Relaxed structures: Cu2HgSnTe4

The amount of Li in Cu2HgSnTe4 was varied, by putting it in place of one Cu atom in cells of 40 and 16 atoms. In each cell the atoms and the lattice relaxed.

Cu2HgSnTe4 (I-42m), relaxed in r2SCAN+SOC (our DFT code):
{"group": "I-42m", "cell": {"a": 6.251, "c": 12.373}, "sites": [["Cu", "4d", 0, 0.5, 0.25], ["Hg", "2a", 0, 0, 0], ["Sn", "2b", 0, 0, 0.5], ["Te", "8i", 0.2483, 0.2483, 0.6422]]}

Cu2HgSnTe4 (I-42m), relaxed in PBEsol0 (our DFT code):
{"group": "I-42m", "cell": {"a": 6.191, "c": 12.184}, "sites": [["Cu", "4d", 0, 0.5, 0.25], ["Hg", "2a", 0, 0, 0], ["Sn", "2b", 0, 0, 0.5], ["Te", "8i", 0.2465, 0.2465, 0.6403]]}

Cu2HgSnTe4 (I-42m), relaxed in PBEsol+D3 (SIESTA):
{"group": "I-42m", "cell": {"a": 6.207, "c": 12.182}, "sites": [["Cu", "4d", 0, 0.5, 0.25], ["Hg", "2a", 0, 0, 0], ["Sn", "2b", 0, 0, 0.5], ["Te", "8i", 0.2499, 0.2499, 0.6428]]}

Li substituting for Cu in Cu2HgSnTe4 (I-42m), 10% Li, relaxed in r2SCAN (our DFT code):
{"group": "I-4", "cell": {"a": 14.036, "c": 12.41}, "sites": [["Cu", "2b", 0, 0, 0.5], ["Cu", "8g", 0.0994, 0.6955, 0.0002], ["Cu", "8g", 0.1021, 0.7013, 0.499], ["Hg", "2d", 0, 0.5, 0.75], ["Hg", "8g", 0.1001, 0.2003, 0.2519], ["Li", "2a", 0, 0, 0], ["Sn", "2c", 0, 0.5, 0.25], ["Sn", "8g", 0.1007, 0.2019, 0.7488], ["Te", "8g", 0.0474, 0.3485, 0.6064], ["Te", "8g", 0.0504, 0.8411, 0.887], ["Te", "8g", 0.0505, 0.3513, 0.1085], ["Te", "8g", 0.052, 0.8511, 0.3924], ["Te", "8g", 0.2477, 0.751, 0.1063]]}

Li substituting for Cu in Cu2HgSnTe4 (I-42m), 10% Li, relaxed in PBEsol (our DFT code):
{"group": "I-4", "cell": {"a": 13.923, "c": 12.279}, "sites": [["Cu", "2b", 0, 0, 0.5], ["Cu", "8g", 0.0994, 0.6948, 0.0003], ["Cu", "8g", 0.1024, 0.7018, 0.499], ["Hg", "2d", 0, 0.5, 0.75], ["Hg", "8g", 0.1003, 0.1999, 0.2512], ["Li", "2a", 0, 0, 0], ["Sn", "2c", 0, 0.5, 0.25], ["Sn", "8g", 0.1008, 0.2018, 0.7491], ["Te", "8g", 0.0464, 0.3495, 0.6052], ["Te", "8g", 0.0505, 0.8508, 0.3935], ["Te", "8g", 0.0512, 0.3502, 0.107], ["Te", "8g", 0.0515, 0.841, 0.889], ["Te", "8g", 0.248, 0.7492, 0.105]]}

Li substituting for Cu in Cu2HgSnTe4 (I-42m), 10% Li, relaxed in r2SCAN+SOC (our DFT code):
{"group": "I-4", "cell": {"a": 14.032, "c": 12.394}, "sites": [["Cu", "2b", 0, 0, 0.5], ["Cu", "8g", 0.0994, 0.6955, 0.0002], ["Cu", "8g", 0.1021, 0.7013, 0.499], ["Hg", "2d", 0, 0.5, 0.75], ["Hg", "8g", 0.1002, 0.2004, 0.2519], ["Li", "2a", 0, 0, 0], ["Sn", "2c", 0, 0.5, 0.25], ["Sn", "8g", 0.1007, 0.2019, 0.7487], ["Te", "8g", 0.0472, 0.3491, 0.6066], ["Te", "8g", 0.0507, 0.3507, 0.1088], ["Te", "8g", 0.051, 0.8413, 0.8866], ["Te", "8g", 0.0513, 0.8509, 0.3922], ["Te", "8g", 0.2479, 0.7505, 0.1065]]}

Li substituting for Cu in Cu2HgSnTe4 (I-42m), 10% Li, relaxed in HSE06 (VASP):
{"group": "I-4", "cell": {"a": 14.031, "c": 12.39}, "sites": [["Cu", "2b", 0, 0, 0.5], ["Cu", "8g", 0.0997, 0.6974, 0.0007], ["Cu", "8g", 0.1013, 0.7006, 0.4997], ["Hg", "2d", 0, 0.5, 0.75], ["Hg", "8g", 0.1, 0.2006, 0.2517], ["Li", "2a", 0, 0, 0], ["Sn", "2c", 0, 0.5, 0.25], ["Sn", "8g", 0.1004, 0.2014, 0.7485], ["Te", "8g", 0.0487, 0.8433, 0.8852], ["Te", "8g", 0.0492, 0.3477, 0.6093], ["Te", "8g", 0.0498, 0.3526, 0.1112], ["Te", "8g", 0.0531, 0.8512, 0.3898], ["Te", "8g", 0.247, 0.248, 0.8901]]}

Li substituting for Cu in Cu2HgSnTe4 (I-42m), 10% Li, relaxed in PBEsol+D3 (SIESTA):
{"group": "I-4", "cell": {"a": 13.929, "c": 12.181}, "sites": [["Cu", "2b", 0, 0, 0.5], ["Cu", "8g", 0.0992, 0.6952, 0.0002], ["Cu", "8g", 0.1025, 0.7021, 0.4986], ["Hg", "2d", 0, 0.5, 0.75], ["Hg", "8g", 0.1002, 0.1989, 0.2502], ["Li", "2a", 0, 0, 0], ["Sn", "2c", 0, 0.5, 0.25], ["Sn", "8g", 0.101, 0.2022, 0.7494], ["Te", "8g", 0.0462, 0.3501, 0.6061], ["Te", "8g", 0.0501, 0.8509, 0.392], ["Te", "8g", 0.0507, 0.8433, 0.8902], ["Te", "8g", 0.0515, 0.3496, 0.1081], ["Te", "8g", 0.2482, 0.2516, 0.3937]]}

Li substituting for Cu in Cu2HgSnTe4 (I-42m), 25% Li, relaxed in r2SCAN (our DFT code):
16
Lattice="-3.1565 3.157 -6.1875 3.1565 -3.157 -6.1875 -6.3184 -6.3195 0" pbc="T T T"
Te -4.758 -4.651 -10.687
Te -1.588 -1.599 -10.597
Li -3.161 -6.318 -9.279
Cu -3.158 -0.001 -9.278
Te -4.76 -1.559 -7.952
Te -1.556 1.557 -7.952
Te -1.494 -4.702 -7.891
Te 1.491 -1.614 -7.891
Hg -3.155 -3.14 -6.188
Sn -6.287 0.023 -6.186
Sn -0.028 -0.026 -6.186
Hg -3.161 3.138 -6.188
Te -4.719 -4.829 -4.5
Te -1.572 -1.561 -4.409
Cu -3.161 -6.318 -3.093
Cu -3.158 -0.001 -3.097

Li substituting for Cu in Cu2HgSnTe4 (I-42m), 25% Li, relaxed in PBEsol (our DFT code):
16
Lattice="-3.1283 3.1286 -6.1226 3.1283 -3.1286 -6.1226 -6.2697 -6.2703 0" pbc="T T T"
Te -4.734 -4.626 -10.553
Te -1.561 -1.57 -10.469
Li -3.138 -6.267 -9.18
Cu -6.266 -3.138 -9.178
Cu -3.132 -0.003 -9.179
Te -4.706 -1.565 -7.887
Te -1.557 1.558 -7.887
Te -1.496 -4.653 -7.832
Te 1.49 -1.611 -7.832
Hg -3.131 -3.125 -6.123
Sn -6.234 0.019 -6.121
Sn -0.029 -0.025 -6.121
Hg -3.132 3.119 -6.123
Te -4.67 -4.779 -4.43
Te -1.574 -1.565 -4.347
Cu -3.132 -0.003 -3.067

Li substituting for Cu in Cu2HgSnTe4 (I-42m), 25% Li, relaxed in r2SCAN+SOC (our DFT code):
16
Lattice="-3.1509 3.1513 -6.1947 3.1509 -3.1513 -6.1947 -6.316 -6.3169 0" pbc="T T T"
Te -4.767 -4.655 -10.703
Te -1.58 -1.591 -10.613
Li -3.162 -6.313 -9.29
Cu -6.312 -3.162 -9.286
Cu -3.154 -0.004 -9.287
Te -4.746 -1.57 -7.959
Te -1.563 1.563 -7.959
Te -1.502 -4.69 -7.901
Te 1.495 -1.62 -7.901
Hg -3.152 -3.142 -6.193
Sn -6.282 0.018 -6.194
Sn -0.027 -0.026 -6.194
Hg -3.157 3.135 -6.193
Te -4.707 -4.82 -4.509
Te -1.578 -1.568 -4.418
Cu -3.154 -0.004 -3.101

Li substituting for Cu in Cu2HgSnTe4 (I-42m), 25% Li, relaxed in PBEsol0 (our DFT code):
16
Lattice="-3.1133 3.115 -6.1227 3.1133 -3.115 -6.1227 -6.2295 -6.2329 0" pbc="T T T"
Te -4.685 -4.591 -10.586
Te -1.569 -1.574 -10.516
Cu -6.229 -3.117 -9.165
Cu -3.114 -0.001 -9.176
Te -1.484 -4.645 -7.8
Te 1.482 -1.587 -7.8
Te -4.691 -1.536 -7.839
Te -1.537 1.534 -7.839
Sn 0.022 -6.205 -6.125
Hg -3.113 -3.105 -6.119
Sn -0.023 -0.026 -6.125
Hg -3.115 3.104 -6.119
Te -4.66 -4.759 -4.464
Te -1.545 -1.543 -4.393
Li -6.229 -3.117 -3.065
Cu -3.114 -0.001 -3.079

Li substituting for Cu in Cu2HgSnTe4 (I-42m), 25% Li, relaxed in HSE06 (VASP):
16
Lattice="-3.1568 3.1583 -6.2089 3.1568 -3.1583 -6.2089 -6.3166 -6.3197 0" pbc="T T T"
Te -4.742 -4.65 -10.742
Te -1.598 -1.604 -10.671
Cu -6.316 -3.161 -9.298
Cu -3.158 -0.001 -9.305
Te -1.499 -4.718 -7.903
Te -4.764 -1.551 -7.943
Te 1.497 -1.6 -7.903
Te -1.551 1.549 -7.943
Hg -3.155 -3.15 -6.205
Sn -0.022 -0.025 -6.211
Hg -3.16 3.149 -6.205
Te -4.733 -4.83 -4.533
Te -1.56 -1.556 -4.462
Li -6.316 -3.161 -3.108
Cu -3.158 -0.001 -3.118
Sn -3.136 -3.135 -0.002

Li substituting for Cu in Cu2HgSnTe4 (I-42m), 25% Li, relaxed in PBEsol+D3 (SIESTA):
16
Lattice="-3.1224 3.126 -6.0781 3.1224 -3.126 -6.0781 -6.2578 -6.2651 0" pbc="T T T"
Te -4.702 -4.634 -10.469
Te -1.547 -1.549 -10.409
Cu -6.255 -3.136 -9.108
Cu -3.126 -0.003 -9.105
Te -1.521 -4.665 -7.786
Te -4.689 -1.571 -7.811
Te 1.514 -1.594 -7.786
Te -1.562 1.565 -7.811
Hg -3.13 -9.382 -6.075
Hg -3.135 -3.142 -6.075
Sn -0.036 -0.035 -6.079
Te -4.685 -4.764 -4.391
Te -1.582 -1.583 -4.331
Li -6.255 -3.136 -3.042
Cu -3.126 -0.003 -3.048
Sn -3.093 -3.098 -0.001
